Relaxed structures: ScInO3

In ScInO3, every In atom was replaced by Ga or La. Each began in the structure of ScInO3, and the atoms and the lattice relaxed within its symmetry.

ScInO3 (Pm-3m), unstable to distortion according to a learned potential, relaxed in PBE (Quantum ESPRESSO):
{"group": "Pm-3m", "cell": {"a": 4.055}, "sites": [["In", "1b", 0.5, 0.5, 0.5], ["O", "3d", 0, 0, 0.5], ["Sc", "1a", 0, 0, 0]]}

ScInO3 (Pm-3m), unstable to distortion according to a learned potential, relaxed in revPBE (SIESTA):
{"group": "Pm-3m", "cell": {"a": 4.088}, "sites": [["In", "1b", 0.5, 0.5, 0.5], ["O", "3d", 0, 0, 0.5], ["Sc", "1a", 0, 0, 0]]}

ScGaO3 (Pm-3m), unstable to distortion according to a learned potential, relaxed in PBE (Quantum ESPRESSO):
{"group": "Pm-3m", "cell": {"a": 4.066}, "sites": [["Ga", "1b", 0.5, 0.5, 0.5], ["O", "3d", 0, 0, 0.5], ["Sc", "1a", 0, 0, 0]]}

ScGaO3 (Pm-3m), unstable to distortion according to a learned potential, relaxed in r2SCAN (VASP):
{"group": "Pm-3m", "cell": {"a": 4.033}, "sites": [["Ga", "1b", 0.5, 0.5, 0.5], ["O", "3d", 0, 0, 0.5], ["Sc", "1a", 0, 0, 0]]}

ScGaO3 (Pm-3m), unstable to distortion according to a learned potential, relaxed in revPBE (SIESTA):
{"group": "Pm-3m", "cell": {"a": 4.1}, "sites": [["Ga", "1b", 0.5, 0.5, 0.5], ["O", "3d", 0, 0, 0.5], ["Sc", "1a", 0, 0, 0]]}

ScLaO3 (Pm-3m), unstable to distortion according to a learned potential, relaxed in PBE (Quantum ESPRESSO):
{"group": "Pm-3m", "cell": {"a": 4.067}, "sites": [["La", "1b", 0.5, 0.5, 0.5], ["O", "3d", 0, 0, 0.5], ["Sc", "1a", 0, 0, 0]]}

ScLaO3 (Pm-3m), unstable to distortion according to a learned potential, relaxed in revPBE (SIESTA):
{"group": "Pm-3m", "cell": {"a": 4.098}, "sites": [["La", "1b", 0.5, 0.5, 0.5], ["O", "3d", 0, 0, 0.5], ["Sc", "1a", 0, 0, 0]]}

ScLaO3 (Pm-3m), held on the lattice of ScInO3, relaxed in PBEsol (VASP):
{"group": "Pm-3m", "cell": {"a": 4.011}, "sites": [["La", "1b", 0.5, 0.5, 0.5], ["O", "3d", 0, 0, 0.5], ["Sc", "1a", 0, 0, 0]]}

ScLaO3 (Pm-3m), held on the lattice of ScInO3, relaxed in PBE (Quantum ESPRESSO):
{"group": "Pm-3m", "cell": {"a": 4.055}, "sites": [["La", "1b", 0.5, 0.5, 0.5], ["O", "3d", 0, 0, 0.5], ["Sc", "1a", 0, 0, 0]]}

ScLaO3 (Pm-3m), held on the lattice of ScInO3, relaxed in r2SCAN (VASP):
{"group": "Pm-3m", "cell": {"a": 4.021}, "sites": [["La", "1b", 0.5, 0.5, 0.5], ["O", "3d", 0, 0, 0.5], ["Sc", "1a", 0, 0, 0]]}

ScLaO3 (Pm-3m), held on the lattice of ScInO3, relaxed in revPBE (SIESTA):
{"group": "Pm-3m", "cell": {"a": 4.088}, "sites": [["La", "1b", 0.5, 0.5, 0.5], ["O", "3d", 0, 0, 0.5], ["Sc", "1a", 0, 0, 0]]}
